Relaxed structures: TiTaAl2

In TiTaAl2, every Al atom was replaced by Si, Cu or Ge. Each began in the structure of TiTaAl2, and the atoms and the lattice relaxed within its symmetry.

TiTaAl2 (P2/m), relaxed in r2SCAN (our DFT code):
{"group": "P2/m", "cell": {"a": 5.018, "b": 2.846, "c": 5.061, "beta": 111.69}, "sites": [["Al", "1e", 0.5, 0.5, 0], ["Al", "1g", 0.5, 0, 0.5], ["Ta", "1f", 0, 0.5, 0.5], ["Ti", "1a", 0, 0, 0]]}

TiTaAl2 (P2/m), relaxed in SG4 (VASP):
{"group": "P2/m", "cell": {"a": 5.0, "b": 2.833, "c": 5.042, "beta": 111.67}, "sites": [["Al", "1e", 0.5, 0.5, 0], ["Al", "1g", 0.5, 0, 0.5], ["Ta", "1f", 0, 0.5, 0.5], ["Ti", "1a", 0, 0, 0]]}

TiTaAl2 (P2/m), relaxed in r2SCAN+SOC (our DFT code):
{"group": "P2/m", "cell": {"a": 5.013, "b": 2.848, "c": 5.056, "beta": 111.59}, "sites": [["Al", "1e", 0.5, 0.5, 0], ["Al", "1g", 0.5, 0, 0.5], ["Ta", "1f", 0, 0.5, 0.5], ["Ti", "1a", 0, 0, 0]]}

TiTaAl2 (P2/m), relaxed in HISS (our DFT code):
{"group": "P2/m", "cell": {"a": 4.97, "b": 2.869, "c": 5.059, "beta": 111.15}, "sites": [["Al", "1e", 0.5, 0.5, 0], ["Al", "1g", 0.5, 0, 0.5], ["Ta", "1f", 0, 0.5, 0.5], ["Ti", "1a", 0, 0, 0]]}

TiTaAl2 (P2/m), relaxed in HSE06 (our DFT code):
{"group": "P2/m", "cell": {"a": 4.997, "b": 2.863, "c": 5.068, "beta": 111.45}, "sites": [["Al", "1e", 0.5, 0.5, 0], ["Al", "1g", 0.5, 0, 0.5], ["Ta", "1f", 0, 0.5, 0.5], ["Ti", "1a", 0, 0, 0]]}

TiTaAl2 (P2/m), relaxed in BLYP (SIESTA):
{"group": "P2/m", "cell": {"a": 5.088, "b": 2.905, "c": 5.151, "beta": 111.47}, "sites": [["Al", "1e", 0.5, 0.5, 0], ["Al", "1g", 0.5, 0, 0.5], ["Ta", "1f", 0, 0.5, 0.5], ["Ti", "1a", 0, 0, 0]]}

TiTaSi2 (P2/m), unstable to distortion according to a learned potential, relaxed in SG4 (VASP):
{"group": "P2/m", "cell": {"a": 4.597, "b": 2.834, "c": 4.923, "beta": 109.97}, "sites": [["Si", "1e", 0.5, 0.5, 0], ["Si", "1g", 0.5, 0, 0.5], ["Ta", "1f", 0, 0.5, 0.5], ["Ti", "1a", 0, 0, 0]]}

TiTaSi2 (P2/m), unstable to distortion according to a learned potential, relaxed in r2SCAN+SOC (our DFT code):
{"group": "P2/m", "cell": {"a": 4.611, "b": 2.848, "c": 4.949, "beta": 109.93}, "sites": [["Si", "1e", 0.5, 0.5, 0], ["Si", "1g", 0.5, 0, 0.5], ["Ta", "1f", 0, 0.5, 0.5], ["Ti", "1a", 0, 0, 0]]}

TiTaCu2 (P2/m), unstable to distortion according to a learned potential, relaxed in SG4 (VASP):
{"group": "P2/m", "cell": {"a": 4.637, "b": 2.731, "c": 4.802, "beta": 107.83}, "sites": [["Cu", "1f", 0, 0.5, 0.5], ["Cu", "1g", 0.5, 0, 0.5], ["Ta", "1e", 0.5, 0.5, 0], ["Ti", "1a", 0, 0, 0]]}

TiTaCu2 (P2/m), unstable to distortion according to a learned potential, relaxed in HISS (our DFT code):
{"group": "P2/m", "cell": {"a": 4.657, "b": 2.785, "c": 4.82, "beta": 106.49}, "sites": [["Cu", "1f", 0, 0.5, 0.5], ["Cu", "1g", 0.5, 0, 0.5], ["Ta", "1e", 0.5, 0.5, 0], ["Ti", "1a", 0, 0, 0]]}

TiTaCu2 (P2/m), unstable to distortion according to a learned potential, relaxed in HSE06 (our DFT code):
{"group": "P2/m", "cell": {"a": 4.618, "b": 2.799, "c": 4.817, "beta": 105.51}, "sites": [["Cu", "1f", 0, 0.5, 0.5], ["Cu", "1g", 0.5, 0, 0.5], ["Ta", "1e", 0.5, 0.5, 0], ["Ti", "1a", 0, 0, 0]]}

TiTaCu2 (P2/m), unstable to distortion according to a learned potential, relaxed in BLYP (SIESTA):
{"group": "P2/m", "cell": {"a": 4.736, "b": 2.793, "c": 4.931, "beta": 107.59}, "sites": [["Cu", "1f", 0, 0.5, 0.5], ["Cu", "1g", 0.5, 0, 0.5], ["Ta", "1e", 0.5, 0.5, 0], ["Ti", "1a", 0, 0, 0]]}

TiTaGe2 (Pmmm), unstable to distortion according to a learned potential, relaxed in r2SCAN (our DFT code):
{"group": "Pmmm", "cell": {"a": 3.647, "b": 3.78, "c": 4.729}, "sites": [["Ge", "1f", 0.5, 0.5, 0], ["Ge", "1g", 0, 0.5, 0.5], ["Ta", "1d", 0.5, 0, 0.5], ["Ti", "1a", 0, 0, 0]]}

TiTaGe2 (Pmmm), unstable to distortion according to a learned potential, relaxed in PBEsol (our DFT code):
{"group": "Pmmm", "cell": {"a": 3.617, "b": 3.78, "c": 4.675}, "sites": [["Ge", "1f", 0.5, 0.5, 0], ["Ge", "1g", 0, 0.5, 0.5], ["Ta", "1d", 0.5, 0, 0.5], ["Ti", "1a", 0, 0, 0]]}

TiTaGe2 (Pmmm), unstable to distortion according to a learned potential, relaxed in SG4 (VASP):
{"group": "Pmmm", "cell": {"a": 3.621, "b": 3.784, "c": 4.664}, "sites": [["Ge", "1f", 0.5, 0.5, 0], ["Ge", "1g", 0, 0.5, 0.5], ["Ta", "1d", 0.5, 0, 0.5], ["Ti", "1a", 0, 0, 0]]}

TiTaGe2 (Pmmm), unstable to distortion according to a learned potential, relaxed in r2SCAN+SOC (our DFT code):
{"group": "Pmmm", "cell": {"a": 3.646, "b": 3.778, "c": 4.733}, "sites": [["Ge", "1f", 0.5, 0.5, 0], ["Ge", "1g", 0, 0.5, 0.5], ["Ta", "1d", 0.5, 0, 0.5], ["Ti", "1a", 0, 0, 0]]}

TiTaGe2 (started in Pmmm), unstable to distortion according to a learned potential, relaxed in HISS (our DFT code):
{"group": "P2/m", "cell": {"a": 3.751, "b": 3.627, "c": 4.72, "beta": 90.02}, "sites": [["Ge", "1e", 0.5, 0.5, 0], ["Ge", "1g", 0.5, 0, 0.5], ["Ta", "1f", 0, 0.5, 0.5], ["Ti", "1a", 0, 0, 0]]}

TiTaGe2 (Pmmm), unstable to distortion according to a learned potential, relaxed in HSE06 (our DFT code):
{"group": "Pmmm", "cell": {"a": 3.635, "b": 3.775, "c": 4.728}, "sites": [["Ge", "1f", 0.5, 0.5, 0], ["Ge", "1g", 0, 0.5, 0.5], ["Ta", "1d", 0.5, 0, 0.5], ["Ti", "1a", 0, 0, 0]]}

TiTaGe2 (started in Pmmm), unstable to distortion according to a learned potential, relaxed in BLYP (SIESTA):
{"group": "P2/m", "cell": {"a": 3.842, "b": 3.717, "c": 4.949, "beta": 90.01}, "sites": [["Ge", "1e", 0.5, 0.5, 0], ["Ge", "1g", 0.5, 0, 0.5], ["Ta", "1f", 0, 0.5, 0.5], ["Ti", "1a", 0, 0, 0]]}

TiTaSi2 (P2/m), held on the lattice of TiTaAl2, relaxed in r2SCAN (our DFT code):
{"group": "P2/m", "cell": {"a": 5.019, "b": 2.846, "c": 5.062, "beta": 111.7}, "sites": [["Si", "1e", 0.5, 0.5, 0], ["Si", "1g", 0.5, 0, 0.5], ["Ta", "1f", 0, 0.5, 0.5], ["Ti", "1a", 0, 0, 0]]}

TiTaSi2 (P2/m), held on the lattice of TiTaAl2, relaxed in SG4 (VASP):
{"group": "P2/m", "cell": {"a": 5.0, "b": 2.834, "c": 5.042, "beta": 111.66}, "sites": [["Si", "1e", 0.5, 0.5, 0], ["Si", "1g", 0.5, 0, 0.5], ["Ta", "1f", 0, 0.5, 0.5], ["Ti", "1a", 0, 0, 0]]}

TiTaSi2 (P2/m), held on the lattice of TiTaAl2, relaxed in r2SCAN+SOC (our DFT code):
{"group": "P2/m", "cell": {"a": 5.013, "b": 2.848, "c": 5.055, "beta": 111.58}, "sites": [["Si", "1e", 0.5, 0.5, 0], ["Si", "1g", 0.5, 0, 0.5], ["Ta", "1f", 0, 0.5, 0.5], ["Ti", "1a", 0, 0, 0]]}

TiTaSi2 (P2/m), held on the lattice of TiTaAl2, relaxed in HISS (our DFT code):
{"group": "P2/m", "cell": {"a": 4.97, "b": 2.869, "c": 5.057, "beta": 111.12}, "sites": [["Si", "1e", 0.5, 0.5, 0], ["Si", "1g", 0.5, 0, 0.5], ["Ta", "1f", 0, 0.5, 0.5], ["Ti", "1a", 0, 0, 0]]}

TiTaSi2 (P2/m), held on the lattice of TiTaAl2, relaxed in HSE06 (our DFT code):
{"group": "P2/m", "cell": {"a": 4.997, "b": 2.862, "c": 5.07, "beta": 111.47}, "sites": [["Si", "1e", 0.5, 0.5, 0], ["Si", "1g", 0.5, 0, 0.5], ["Ta", "1f", 0, 0.5, 0.5], ["Ti", "1a", 0, 0, 0]]}

TiTaSi2 (P2/m), held on the lattice of TiTaAl2, relaxed in BLYP (SIESTA):
{"group": "P2/m", "cell": {"a": 5.088, "b": 2.905, "c": 5.151, "beta": 111.48}, "sites": [["Si", "1e", 0.5, 0.5, 0], ["Si", "1g", 0.5, 0, 0.5], ["Ta", "1f", 0, 0.5, 0.5], ["Ti", "1a", 0, 0, 0]]}
